Relaxed structures: Ba2SrO3

The Sr and Ba atoms of Ba2SrO3 were arranged in different patterns on the sites that they share. All patterns used one cell of 12 atoms with 6 of these sites, and the atoms and the lattice relaxed.

Ba2SrO3 (Immm), Immm order, relaxed in PBEsol (VASP):
{"group": "Immm", "cell": {"a": 3.783, "b": 5.371, "c": 11.454}, "sites": [["Ba", "4i", 0, 0, 0.3344], ["O", "2d", 0, 0.5, 0], ["O", "4j", 0, 0.5, 0.3452], ["Sr", "2a", 0, 0, 0]]}

Ba2SrO3 (C2/m), C2 order, relaxed in PBEsol (VASP):
{"group": "C2/m", "cell": {"a": 6.578, "b": 11.391, "c": 6.582, "beta": 109.44}, "sites": [["Ba", "2a", 0, 0, 0], ["Ba", "2d", 0, 0.5, 0.5], ["Ba", "4h", 0, 0.1677, 0.5], ["O", "4i", 0.2343, 0.5, 0.2387], ["O", "8j", 0.2472, 0.3275, 0.7593], ["Sr", "4g", 0, 0.3338, 0]]}

Ba2SrO3 (C2/m), C2 order, relaxed in r2SCAN (VASP):
{"group": "C2/m", "cell": {"a": 6.635, "b": 11.49, "c": 6.641, "beta": 109.44}, "sites": [["Ba", "2a", 0, 0, 0], ["Ba", "2d", 0, 0.5, 0.5], ["Ba", "4h", 0, 0.1678, 0.5], ["O", "4i", 0.2337, 0.5, 0.2384], ["O", "8j", 0.2472, 0.3273, 0.7599], ["Sr", "4g", 0, 0.3338, 0]]}

Ba2SrO3 (C2/m), C2 order, relaxed in LDA (SIESTA):
{"group": "C2/m", "cell": {"a": 6.527, "b": 11.3, "c": 6.531, "beta": 109.44}, "sites": [["Ba", "2a", 0, 0, 0], ["Ba", "2d", 0, 0.5, 0.5], ["Ba", "4h", 0, 0.1674, 0.5], ["O", "4i", 0.2331, 0.5, 0.2373], ["O", "8j", 0.2472, 0.3272, 0.7602], ["Sr", "4g", 0, 0.3338, 0]]}
